Relaxed structures: Ti4RuCoCu2

One point defect at a time was put into Ti4RuCoCu2: Co-on-Ti antisite (next to 1 Co, 5 Cu and 8 Ti); Ti-on-Ru antisite. The perfect cell has 32 atoms. Its lattice was held, and the atoms relaxed.

Ti4RuCoCu2 (P4mm), spin-polarized, relaxed in r2SCAN:
{"group": "P4mm", "cell": {"a": 3.087, "c": 11.91}, "sites": [["Co", "1a", 0, 0, 0.0624], ["Cu", "1a", 0, 0, 0.555], ["Cu", "1b", 0.5, 0.5, 0.4469], ["Ru", "1b", 0.5, 0.5, 0.9357], ["Ti", "1a", 0, 0, 0.326], ["Ti", "1a", 0, 0, 0.8191], ["Ti", "1b", 0.5, 0.5, 0.1799], ["Ti", "1b", 0.5, 0.5, 0.675]]}

A neutral Co-on-Ti antisite (next to 1 Co, 5 Cu and 8 Ti) in Ti4RuCoCu2 (P4mm), 32-atom cell, spin-polarized, relaxed in r2SCAN:
{"group": "I4mm", "cell": {"a": 6.174, "c": 23.821}, "sites": [["Co", "2a", 0, 0, 0.3485], ["Co", "2a", 0, 0, 0.4691], ["Co", "2a", 0, 0, 0.9673], ["Co", "4b", 0, 0.5, 0.4669], ["Cu", "2a", 0, 0, 0.22], ["Cu", "2a", 0, 0, 0.7262], ["Cu", "4b", 0, 0.5, 0.2233], ["Cu", "8c", 0.2309, 0.2309, 0.2788], ["Ru", "8c", 0.2493, 0.2493, 0.5313], ["Ti", "2a", 0, 0, 0.0895], ["Ti", "2a", 0, 0, 0.5904], ["Ti", "2a", 0, 0, 0.8357], ["Ti", "4b", 0, 0.5, 0.0898], ["Ti", "4b", 0, 0.5, 0.3345], ["Ti", "8c", 0.2492, 0.2492, 0.4083], ["Ti", "8c", 0.2496, 0.2496, 0.6627]]}

A neutral Co-on-Ti antisite (next to 1 Co, 5 Cu and 8 Ti) in Ti4RuCoCu2 (P4mm), 32-atom cell, spin-polarized, relaxed in PBEsol:
{"group": "I4mm", "cell": {"a": 6.112, "c": 23.479}, "sites": [["Co", "2a", 0, 0, 0.3511], ["Co", "2a", 0, 0, 0.4653], ["Co", "2a", 0, 0, 0.9626], ["Co", "4b", 0, 0.5, 0.4619], ["Cu", "2a", 0, 0, 0.2203], ["Cu", "2a", 0, 0, 0.7265], ["Cu", "4b", 0, 0.5, 0.2236], ["Cu", "8c", 0.2308, 0.2308, 0.28], ["Ru", "8c", 0.2494, 0.2494, 0.0324], ["Ti", "2a", 0, 0, 0.0897], ["Ti", "2a", 0, 0, 0.5893], ["Ti", "2a", 0, 0, 0.8366], ["Ti", "4b", 0, 0.5, 0.0892], ["Ti", "4b", 0, 0.5, 0.3369], ["Ti", "8c", 0.2488, 0.2488, 0.6618], ["Ti", "8c", 0.2496, 0.2496, 0.4096]]}

A neutral Ti-on-Ru antisite in Ti4RuCoCu2 (P4mm), 32-atom cell, spin-polarized, relaxed in r2SCAN (doubtful):
{"group": "I4mm", "cell": {"a": 6.174, "c": 23.821}, "sites": [["Co", "8c", 0.2491, 0.2491, 0.7187], ["Cu", "2a", 0, 0, 0.0275], ["Cu", "2a", 0, 0, 0.5265], ["Cu", "4b", 0, 0.5, 0.027], ["Cu", "8c", 0.2499, 0.2499, 0.4732], ["Ru", "2a", 0, 0, 0.7822], ["Ru", "4b", 0, 0.5, 0.2821], ["Ti", "2a", 0, 0, 0.1565], ["Ti", "2a", 0, 0, 0.2716], ["Ti", "2a", 0, 0, 0.4131], ["Ti", "2a", 0, 0, 0.6597], ["Ti", "2a", 0, 0, 0.9142], ["Ti", "4b", 0, 0.5, 0.1599], ["Ti", "4b", 0, 0.5, 0.4135], ["Ti", "8c", 0.2453, 0.2453, 0.8422], ["Ti", "8c", 0.2485, 0.2485, 0.5868]]}

A neutral Ti-on-Ru antisite in Ti4RuCoCu2 (P4mm), 32-atom cell, spin-polarized, relaxed in PBEsol:
{"group": "I4mm", "cell": {"a": 6.112, "c": 23.479}, "sites": [["Co", "8c", 0.2372, 0.2372, 0.7151], ["Cu", "2a", 0, 0, 0.0284], ["Cu", "2a", 0, 0, 0.5279], ["Cu", "4b", 0, 0.5, 0.0281], ["Cu", "8c", 0.2496, 0.2496, 0.9735], ["Ru", "2a", 0, 0, 0.7866], ["Ru", "4b", 0, 0.5, 0.2838], ["Ti", "2a", 0, 0, 0.1573], ["Ti", "2a", 0, 0, 0.2658], ["Ti", "2a", 0, 0, 0.4134], ["Ti", "2a", 0, 0, 0.6601], ["Ti", "2a", 0, 0, 0.9127], ["Ti", "4b", 0, 0.5, 0.1624], ["Ti", "4b", 0, 0.5, 0.4128], ["Ti", "8c", 0.2487, 0.2487, 0.8414], ["Ti", "8c", 0.2494, 0.2494, 0.5885]]}
